Relaxed structures: Mn2CoNiP2

Shear strain was applied to Mn2CoNiP2 between [001] and [010]. The strain is the decrease of the right angle between them, in hundredths of a radian. Indices refer to the conventional cell of the ordered crystal (P21/m). Only the atoms relaxed in the strained cells.

Mn2CoNiP2 (P21/m), +1.5% shear strain between [001] and [010], spin-polarized, relaxed in PBEsol:
{"group": "P-1", "cell": {"a": 3.41, "b": 5.779, "c": 6.618, "alpha": 89.56, "beta": 89.14, "gamma": 89.99}, "sites": [["Co", "2i", 0.2491, 0.1407, 0.0619], ["Mn", "2i", 0.2503, 0.5319, 0.8369], ["Mn", "2i", 0.2508, 0.0293, 0.665], ["Ni", "2i", 0.2503, 0.6416, 0.4344], ["P", "2i", 0.2478, 0.7636, 0.1233], ["P", "2i", 0.2517, 0.2593, 0.3674]]}

Mn2CoNiP2 (P21/m), +3% shear strain between [001] and [010], spin-polarized, relaxed in PBEsol:
{"group": "P-1", "cell": {"a": 3.411, "b": 5.779, "c": 6.619, "alpha": 89.56, "beta": 88.28, "gamma": 89.99}, "sites": [["Co", "2i", 0.2482, 0.1407, 0.0619], ["Mn", "2i", 0.2505, 0.532, 0.8369], ["Mn", "2i", 0.2516, 0.0293, 0.6649], ["Ni", "2i", 0.2506, 0.6416, 0.4344], ["P", "2i", 0.2456, 0.7636, 0.1234], ["P", "2i", 0.2535, 0.2592, 0.3674]]}

Mn2CoNiP2 (P21/m), +4.5% shear strain between [001] and [010], spin-polarized, relaxed in PBEsol:
{"group": "P-1", "cell": {"a": 3.411, "b": 5.779, "c": 6.62, "alpha": 89.56, "beta": 87.42, "gamma": 89.98}, "sites": [["Co", "2i", 0.2473, 0.1408, 0.0618], ["Mn", "2i", 0.2507, 0.532, 0.837], ["Mn", "2i", 0.2523, 0.0293, 0.6649], ["Ni", "2i", 0.2509, 0.6417, 0.4344], ["P", "2i", 0.2434, 0.7635, 0.1234], ["P", "2i", 0.2551, 0.2591, 0.3674]]}
